Relaxed structures: HfNbN2

In HfNbN2, one N atom in 18 was replaced by C or O. All runs used one cell of 36 atoms, in which the atoms and the lattice relaxed.

C substituting for N in HfNbN2 (P-6m2), 1 in 18, relaxed in PBEsol (VASP):
{"group": "R3m", "cell": {"a": 9.089, "c": 16.436}, "sites": [["C", "3a", 0, 0, 0.9198], ["Hf", "9b", 0.2219, 0.4437, 0.1662], ["Hf", "9b", 0.222, 0.111, 0.8342], ["Hf", "9b", 0.222, 0.111, 0.1666], ["N", "3a", 0, 0, 0.082], ["N", "3a", 0, 0, 0.2522], ["N", "3a", 0, 0, 0.4145], ["N", "3a", 0, 0, 0.5851], ["N", "3a", 0, 0, 0.747], ["N", "18c", 0.0002, 0.3326, 0.7479], ["N", "18c", 0.0015, 0.3336, 0.2521], ["Nb", "9b", 0.1108, 0.2216, 0.6666], ["Nb", "9b", 0.1108, 0.5554, 0.0003], ["Nb", "9b", 0.111, 0.5555, 0.666]]}

O substituting for N in HfNbN2 (P-6m2), 1 in 18, relaxed in PBEsol (VASP):
{"group": "R3m", "cell": {"a": 9.054, "c": 16.532}, "sites": [["Hf", "9b", 0.2209, 0.4417, 0.4981], ["Hf", "9b", 0.2215, 0.1108, 0.5007], ["Hf", "9b", 0.2222, 0.4444, 0.8334], ["N", "3a", 0, 0, 0.08], ["N", "3a", 0, 0, 0.252], ["N", "3a", 0, 0, 0.4145], ["N", "3a", 0, 0, 0.586], ["N", "3a", 0, 0, 0.7482], ["N", "18c", 0.0003, 0.3318, 0.9191], ["N", "18c", 0.0008, 0.3338, 0.0813], ["Nb", "9b", 0.1071, 0.5536, 0.6684], ["Nb", "9b", 0.1104, 0.5552, 0.3334], ["Nb", "9b", 0.111, 0.222, 0.3329], ["O", "3a", 0, 0, 0.9171]]}
